Ta4Co (Ibam)

This crystal was modelled from Zr4Co (Ibam) by replacing Zr by Ta.

r2SCAN: meta-GGA DFT (VASP), gave the structure
PBEsol: plane-wave DFT (VASP), relaxed for itself
MACE-MPA-0: machine-learned potential, relaxed for itself
HLE17: meta-GGA DFT (VASP), at the r2SCAN geometry

Computing times, on virtual CPUs of a shared AMD EPYC server
Method | k-points | One run
r2SCAN (VASP) | 6×6×6 | not given
r2SCAN (GPAW) | 6×6×6 | 13 min on 8 CPUs
PBEsol (VASP) | 6×6×6 | not given
HLE17 (VASP) | 6×6×6 | not given
MACE-MPA-0 | n/a | under 1 s on 1 CPU
One run is the wall time to compute the 10-atom cell from scratch, at fixed geometry with those k-points, plus any analysis of its bands, orbitals and charges, which differs between methods.

A machine-learned potential finds that this structure, once disturbed, distorts and gains at least 36 meV per atom. The properties listed below are for a state with no moment on Co. HLE17 is the meta-GGA TPSS with its exchange raised by a quarter and its correlation halved, for band gaps. The density of states is a broadened average over interpolated bands, and can be 20% or more from the value at the Fermi level itself.

Orthorhombic, Ibam (No. 72), with a = 5.909 Å, b = 11.709 Å, c = 4.870 Å
Co 4a (0, 0, 1/4)
Ta 8j (0.358, 0.3219, 0), 8j (0.349, 0.0829, 0)

Property | Method and value
Formation energy (eV/atom) | r2SCAN gives 0.088, PBEsol gives 0.042, MACE-MPA-0 gives 0.027
Volume per atom (Å³) | r2SCAN gives 16.85, PBEsol gives 16.50, MACE-MPA-0 gives 16.91
Density of states at E_F (states/eV per atom) | r2SCAN gives 0.78, PBEsol gives 0.88, HLE17 gives 1.05

It has no band gap in r2SCAN, and the states at the Fermi level are mainly Ta d and Co d.

At 0 K, MACE-MPA-0 finds it unstable, with imaginary vibration at the zone centre (down to 38i cm⁻¹). In r2SCAN it is unstable against its elements.